Relaxed structures: Sr2RuSnO6

A uniaxial stress strained Sr2RuSnO6 along [110]. Positive strain is tensile. The atoms and the rest of the lattice relaxed, so that the only stress is the imposed one.

Sr2RuSnO6 (I4/m), +1.5% uniaxial strain along [110], spin-polarized, relaxed in PBEsol (VASP):
{"group": "C2/m", "cell": {"a": 7.874, "b": 8.085, "c": 5.617, "beta": 134.44}, "sites": [["O", "4g", 0, 0.2443, 0], ["O", "4i", 0.1937, 0, 0.4928], ["O", "4i", 0.1984, 0.5, 0.8897], ["Ru", "2a", 0, 0, 0], ["Sn", "2b", 0, 0.5, 0], ["Sr", "4h", 0, 0.2506, 0.5]]}

Sr2RuSnO6 (I4/m), +3% uniaxial strain along [110], spin-polarized, relaxed in PBEsol (VASP):
{"group": "C2/m", "cell": {"a": 7.856, "b": 8.051, "c": 5.65, "beta": 133.93}, "sites": [["O", "4g", 0, 0.2438, 0], ["O", "4i", 0.1957, 0, 0.4927], ["O", "4i", 0.1978, 0.5, 0.8893], ["Ru", "2a", 0, 0, 0], ["Sn", "2b", 0, 0.5, 0], ["Sr", "4h", 0, 0.2513, 0.5]]}

Sr2RuSnO6 (I4/m), +4.5% uniaxial strain along [110], spin-polarized, relaxed in PBEsol (VASP):
{"group": "C2/m", "cell": {"a": 7.835, "b": 8.021, "c": 5.682, "beta": 133.4}, "sites": [["O", "4g", 0, 0.2434, 0], ["O", "4i", 0.197, 0.5, 0.8882], ["O", "4i", 0.1973, 0, 0.4926], ["Ru", "2a", 0, 0, 0], ["Sn", "2b", 0, 0.5, 0], ["Sr", "4h", 0, 0.2521, 0.5]]}

Sr2RuSnO6 (I4/m), +4.5% uniaxial strain along [110], other dimensions held, spin-polarized, relaxed in PBEsol (VASP):
{"group": "C2/m", "cell": {"a": 7.901, "b": 8.117, "c": 5.714, "beta": 133.74}, "sites": [["O", "4g", 0, 0.2427, 0], ["O", "4i", 0.1913, 0, 0.8883], ["O", "4i", 0.2033, 0.5, 0.5074], ["Ru", "2a", 0, 0, 0], ["Sn", "2b", 0, 0.5, 0], ["Sr", "4h", 0, 0.2482, 0.5]]}
